Relaxed structures: CaMnRhP2

Films of CaMnRhP2 with (100) faces were cut to different thicknesses. Each has the bulk's composition, and bare surfaces. The in-plane lattice was held at the bulk's, and all atoms relaxed.

CaMnRhP2 (I-4m2), relaxed in PBEsol:
{"group": "I-4m2", "cell": {"a": 3.935, "c": 9.637}, "sites": [["Ca", "2a", 0, 0, 0], ["Mn", "2d", 0, 0.5, 0.75], ["P", "4e", 0, 0, 0.3696], ["Rh", "2c", 0, 0.5, 0.25]]}

The (100) surface of CaMnRhP2 (I-4m2), 3.9 Å film, spin-polarized, relaxed in PBEsol:
10
Lattice="9.6355 0 0 0 3.9353 0 0 0 14.9677" pbc="T T F"
Mn 7.467 0 6.145
P 8.703 1.968 6.091
Ca 4.428 1.968 6.529
P 1.24 1.968 6.76
Rh 2.25 0 7.231
Rh 7.068 1.968 7.737
P 6.057 0 8.208
Ca 9.246 0 8.439
Mn 2.649 1.968 8.822
P 3.886 0 8.877

The (100) surface of CaMnRhP2 (I-4m2), 5.9 Å film, spin-polarized, relaxed in PBEsol (doubtful):
15
Lattice="9.6355 0 0 0 3.9353 0 0 0 16.9353" pbc="T T F"
Ca 4.756 1.968 6.414
P 8.416 1.968 6.438
P 1.245 1.968 6.492
Rh 2.335 0 6.633
Mn 7.361 0 6.661
Ca 0.033 0 8.468
P 3.612 0 8.468
P 5.975 0 8.468
Mn 2.433 1.968 8.468
Rh 7.17 1.968 8.468
Rh 2.335 0 10.303
Mn 7.361 0 10.275
P 1.245 1.968 10.443
Ca 4.756 1.968 10.521
P 8.416 1.968 10.497

The (100) surface of CaMnRhP2 (I-4m2), 7.9 Å film, spin-polarized, relaxed in PBEsol (doubtful):
20
Lattice="9.6355 0 0 0 3.9353 0 0 0 18.903" pbc="T T F"
Ca 4.764 1.968 6.44
P 8.432 1.968 6.398
P 1.216 1.968 6.516
Rh 2.316 0 6.615
Mn 7.331 0 6.658
Rh 7.241 1.968 8.45
Ca 0.029 0 8.458
P 3.578 0 8.455
P 6.028 0 8.507
Mn 2.424 1.968 8.471
Mn 7.242 0 10.432
P 1.21 1.968 10.396
Ca 4.847 1.968 10.445
P 8.396 1.968 10.448
Rh 2.423 0 10.453
Mn 2.513 1.968 12.245
Rh 7.133 1.968 12.288
P 6.034 0 12.387
P 3.615 0 12.505
Ca 9.582 0 12.463
